Relaxed structures from a DFT study of Bi on Zr's site in ZrO2 (P21/c)

They can include metastable forms and reference structures, such as a clean host or a free molecule. Learned potentials proposed many of the starting structures, and made any amorphous part.

A periodic cell (BiO48Zr23, charge +1), relaxed in DD-RSH-CAM:
72
Lattice="6.0144 -5.2253 -5.2696 6.0144 5.2253 -5.2696 3.4302 0 10.5104" pbc="T T T"
O 8.566 0.909 -7.126
Zr 10.224 -0.242 -6.783
Zr 7.337 -2.823 -6.397
Zr 7.37 2.383 -6.383
O 9.049 -1.725 -6.033
O 10.943 1.277 -5.43
O 6.221 -1.26 -5.14
O 11.374 -1.275 -5.144
O 6.237 3.996 -5.107
O 8.094 -3.519 -4.493
O 8.121 1.715 -4.492
Zr 9.841 -2.389 -4.155
Zr 9.835 2.806 -4.194
Zr 12.082 0.22 -3.765
Zr 6.926 0.22 -3.741
O 8.627 -0.91 -3.423
O 5.388 -3.906 -2.798
O 5.366 1.345 -2.766
O 10.523 1.335 -2.796
O 5.785 -1.35 -2.504
O 10.957 -1.343 -2.519
O 5.824 3.896 -2.511
O 7.695 -4.326 -1.865
O 2.532 0.914 -1.852
O 7.694 0.902 -1.866
O 12.842 0.908 -1.887
Zr 9.399 -0.219 -1.55
Zr 14.528 -0.211 -1.575
Zr 4.231 -0.212 -1.529
Zr 6.492 -2.798 -1.09
Zr 6.512 2.375 -1.097
O 3.038 -1.701 -0.778
O 8.198 -1.705 -0.793
O 8.203 3.519 -0.795
O 10.092 1.273 -0.159
O 4.938 1.268 -0.131
O 5.371 -1.278 0.125
O 10.525 -1.27 0.111
O 12.42 1.702 0.749
O 7.259 -3.514 0.757
O 7.265 1.703 0.767
Zr 8.96 -2.382 1.085
Zr 8.965 2.83 1.09
Zr 6.061 0.218 1.523
Zr 11.219 0.22 1.497
Bi 0.919 0.196 1.557
O 2.641 -0.88 1.843
O 7.757 -0.908 1.842
O 12.919 -0.919 1.848
O 7.763 4.32 1.829
O 9.651 -3.876 2.474
O 4.506 1.343 2.5
O 9.67 1.338 2.472
O 10.089 -1.334 2.739
O 4.912 -1.345 2.759
O 10.081 3.882 2.76
O 6.83 0.909 3.396
Zr 8.531 -0.207 3.712
Zr 3.423 -0.224 3.773
Zr 5.634 -2.841 4.145
Zr 5.637 2.396 4.146
O 7.33 -1.702 4.464
O 7.36 3.508 4.471
O 9.228 -3.954 5.095
O 4.076 1.271 5.123
O 9.234 1.295 5.107
O 4.512 -1.272 5.396
O 6.394 1.708 6.029
Zr 8.08 -2.359 6.327
Zr 8.074 2.812 6.354
Zr 5.193 0.222 6.789
O 6.894 -0.9 7.103

A periodic cell (BiO48Zr23, charge -1), relaxed in DD-RSH-CAM:
72
Lattice="6.0144 -5.2253 -5.2696 6.0144 5.2253 -5.2696 3.4302 0 10.5104" pbc="T T T"
O 8.522 0.874 -7.109
Zr 10.253 -0.215 -6.804
Zr 7.358 -2.823 -6.379
Zr 7.335 2.387 -6.375
O 9.066 -1.677 -6.066
O 10.959 1.245 -5.36
O 6.13 3.799 -5.291
O 6.24 -1.278 -5.127
O 11.403 -1.271 -5.122
O 8.158 -3.393 -4.521
O 8.107 1.727 -4.475
Zr 9.844 -2.366 -4.176
Zr 9.86 2.789 -4.172
Zr 6.922 0.21 -3.742
Zr 12.079 0.216 -3.736
O 8.651 -0.873 -3.42
O 5.358 1.288 -2.78
O 10.516 1.337 -2.758
O 5.261 -3.799 -2.648
O 5.835 -1.327 -2.5
O 10.949 -1.335 -2.5
O 5.694 3.758 -2.444
O 12.835 0.89 -1.863
O 2.543 0.896 -1.843
O 7.691 0.902 -1.85
O 7.749 -4.302 -1.742
Zr 14.547 -0.235 -1.559
Zr 4.247 -0.239 -1.535
Zr 9.391 -0.219 -1.531
Zr 6.488 -2.834 -1.088
Zr 6.483 2.359 -1.097
O 3.035 -1.713 -0.772
O 8.199 -1.701 -0.783
O 8.199 3.5 -0.792
O 4.936 1.254 -0.134
O 10.09 1.271 -0.141
O 5.376 -1.285 0.125
O 10.515 -1.27 0.127
O 7.245 -3.489 0.817
O 7.259 1.7 0.79
O 12.411 1.713 0.775
Zr 8.966 -2.392 1.094
Zr 8.962 2.823 1.085
Bi 0.994 0.176 1.548
Zr 6.063 0.207 1.539
Zr 11.22 0.223 1.514
O 7.779 -0.898 1.841
O 12.919 -0.889 1.803
O 7.769 4.317 1.833
O 2.811 -0.942 1.913
O 9.676 -3.892 2.446
O 4.517 1.345 2.497
O 9.645 1.345 2.482
O 10.088 -1.346 2.749
O 10.107 3.881 2.705
O 5.054 -1.353 2.789
O 6.838 0.908 3.407
Zr 8.53 -0.233 3.732
Zr 3.432 -0.241 3.774
Zr 5.626 2.393 4.145
Zr 5.657 -2.843 4.159
O 7.328 -1.69 4.489
O 7.255 3.541 4.466
O 9.148 -3.877 4.992
O 9.225 1.219 5.113
O 4.093 1.269 5.134
O 4.51 -1.274 5.385
O 6.405 1.689 6.029
Zr 8.08 2.81 6.338
Zr 8.123 -2.409 6.361
Zr 5.207 0.209 6.787
O 6.914 -0.921 7.111

A periodic cell (BiO48Zr23, net moment 1 μB), relaxed in DD-RSH-CAM:
72
Lattice="6.0144 -5.2253 -5.2696 6.0144 5.2253 -5.2696 3.4302 0 10.5104" pbc="T T T"
O 8.54 0.88 -7.107
Zr 10.244 -0.234 -6.793
Zr 7.348 -2.823 -6.389
Zr 7.355 2.382 -6.375
O 9.067 -1.715 -6.056
O 10.951 1.257 -5.393
O 6.183 3.896 -5.196
O 6.23 -1.265 -5.134
O 11.39 -1.275 -5.13
O 8.115 -3.432 -4.498
O 8.109 1.729 -4.472
Zr 9.843 -2.381 -4.166
Zr 9.851 2.793 -4.179
Zr 6.925 0.212 -3.737
Zr 12.082 0.214 -3.747
O 8.648 -0.881 -3.427
O 5.362 1.311 -2.769
O 10.521 1.332 -2.772
O 5.326 -3.857 -2.721
O 5.812 -1.346 -2.501
O 10.955 -1.344 -2.507
O 5.757 3.814 -2.471
O 12.835 0.888 -1.867
O 7.718 -4.329 -1.782
O 2.533 0.891 -1.836
O 7.687 0.889 -1.848
Zr 14.538 -0.223 -1.565
Zr 4.241 -0.23 -1.53
Zr 9.397 -0.221 -1.54
Zr 6.492 -2.821 -1.086
Zr 6.497 2.364 -1.093
O 3.046 -1.723 -0.779
O 8.207 -1.716 -0.793
O 8.209 3.496 -0.796
O 4.936 1.257 -0.127
O 10.092 1.267 -0.145
O 5.376 -1.283 0.127
O 10.523 -1.275 0.119
O 7.247 -3.496 0.797
O 7.256 1.705 0.789
O 12.411 1.71 0.77
Zr 8.963 -2.391 1.09
Zr 8.964 2.821 1.091
Zr 6.061 0.208 1.535
Zr 11.22 0.215 1.51
Bi 0.958 0.182 1.556
O 7.772 -0.899 1.838
O 12.923 -0.903 1.823
O 7.772 4.324 1.825
O 2.746 -0.902 1.873
O 9.665 -3.888 2.461
O 4.511 1.343 2.502
O 9.66 1.337 2.48
O 10.087 -1.343 2.744
O 10.093 3.875 2.737
O 4.979 -1.354 2.778
O 6.829 0.898 3.409
Zr 8.53 -0.222 3.723
Zr 3.43 -0.237 3.777
Zr 5.646 -2.846 4.156
Zr 5.632 2.391 4.15
O 7.331 -1.704 4.474
O 7.318 3.51 4.463
O 9.182 -3.909 5.036
O 4.084 1.265 5.131
O 9.229 1.259 5.112
O 4.513 -1.278 5.397
O 6.394 1.701 6.037
Zr 8.105 -2.387 6.344
Zr 8.08 2.806 6.35
Zr 5.204 0.21 6.792
O 6.908 -0.91 7.106
